KZnBi (P4/nmm)

This crystal was built from KMgBi (P4/nmm) by replacing Mg by Zn.

PBEsol: plane-wave DFT (VASP), gave the structure
SevenNet-0: machine-learned potential, relaxed for itself
PBEsol+D3(BJ): plane-wave DFT (GPAW), relaxed for itself

Computing times, on virtual CPUs of a shared Intel Xeon server
Method | k-points | One run
PBEsol (VASP) | 6×6×3 | not given
PBEsol+D3(BJ) (GPAW) | 6×6×3 | 2 min on 2 CPUs
HSEsol (VASP) | 3×3×2 | not given
SevenNet-0 | n/a | under 1 s on 1 CPU
One run is the wall time to compute the 6-atom cell from scratch, at fixed geometry with those k-points, plus any analysis of its bands, orbitals and charges, which differs between methods.

The crystal is tetragonal (P4/nmm). Its primitive cell in fractional coordinates:
a, b, c = 4.72, 4.72, 8.065 Å; α, β, γ = 90°, 90°, 90°
Zn 0 0 0
Zn 0.5 0.5 0
K 0 0.5 0.3303
K 0.5 0 0.6697
Bi 0 0.5 0.8012
Bi 0.5 0 0.1988

At 0 K, PBEsol finds a vibration that is very soft or unstable, though PBEsol in the program GPAW finds no imaginary vibration at the zone centre.

Method | Formation energy (eV/atom) | Volume per atom (Å³) | Bulk modulus (GPa) | Highest TO phonon at Γ (cm⁻¹)
PBEsol | −0.247 | 29.95 | n/a | 153
SevenNet-0 | −0.296 | 32.47 | 19 | 140
PBEsol+D3(BJ) | −0.255 | 27.67 | n/a | n/a

It has no band gap in PBEsol.